Relaxed structures: RuCo2Al

In RuCo2Al, every Co atom was replaced by Cu or Mo. Each began in the structure of RuCo2Al, and the atoms and the lattice relaxed within its symmetry.

RuCo2Al (Fm-3m), spin-polarized, relaxed in LDA (Quantum ESPRESSO):
{"group": "Fm-3m", "cell": {"a": 5.712}, "sites": [["Al", "4a", 0, 0, 0], ["Co", "8c", 0.25, 0.25, 0.25], ["Ru", "4b", 0, 0, 0.5]]}

RuCu2Al (Fm-3m), unstable to distortion according to a learned potential, relaxed in LDA (Quantum ESPRESSO):
{"group": "Fm-3m", "cell": {"a": 5.798}, "sites": [["Al", "4a", 0, 0, 0], ["Cu", "8c", 0.25, 0.25, 0.25], ["Ru", "4b", 0, 0, 0.5]]}

RuMo2Al (Fm-3m), unstable to distortion according to a learned potential, relaxed in LDA (Quantum ESPRESSO):
{"group": "Fm-3m", "cell": {"a": 6.124}, "sites": [["Al", "4a", 0, 0, 0], ["Mo", "8c", 0.25, 0.25, 0.25], ["Ru", "4b", 0, 0, 0.5]]}

RuMo2Al (Fm-3m), unstable to distortion according to a learned potential, relaxed in r2SCAN (VASP):
{"group": "Fm-3m", "cell": {"a": 6.198}, "sites": [["Al", "4a", 0, 0, 0], ["Mo", "8c", 0.25, 0.25, 0.25], ["Ru", "4b", 0, 0, 0.5]]}

RuMo2Al (Fm-3m), unstable to distortion according to a learned potential, relaxed in PBE (CP2K):
{"group": "Fm-3m", "cell": {"a": 6.244}, "sites": [["Al", "4a", 0, 0, 0], ["Mo", "8c", 0.25, 0.25, 0.25], ["Ru", "4b", 0, 0, 0.5]]}

RuMo2Al (Fm-3m), held on the lattice of RuCo2Al, relaxed in PBEsol (VASP):
{"group": "Fm-3m", "cell": {"a": 5.773}, "sites": [["Al", "4a", 0, 0, 0], ["Mo", "8c", 0.25, 0.25, 0.25], ["Ru", "4b", 0, 0, 0.5]]}

RuMo2Al (Fm-3m), held on the lattice of RuCo2Al, relaxed in LDA (Quantum ESPRESSO):
{"group": "Fm-3m", "cell": {"a": 5.712}, "sites": [["Al", "4a", 0, 0, 0], ["Mo", "8c", 0.25, 0.25, 0.25], ["Ru", "4b", 0, 0, 0.5]]}

RuMo2Al (Fm-3m), held on the lattice of RuCo2Al, relaxed in r2SCAN (VASP):
{"group": "Fm-3m", "cell": {"a": 5.825}, "sites": [["Al", "4a", 0, 0, 0], ["Mo", "8c", 0.25, 0.25, 0.25], ["Ru", "4b", 0, 0, 0.5]]}
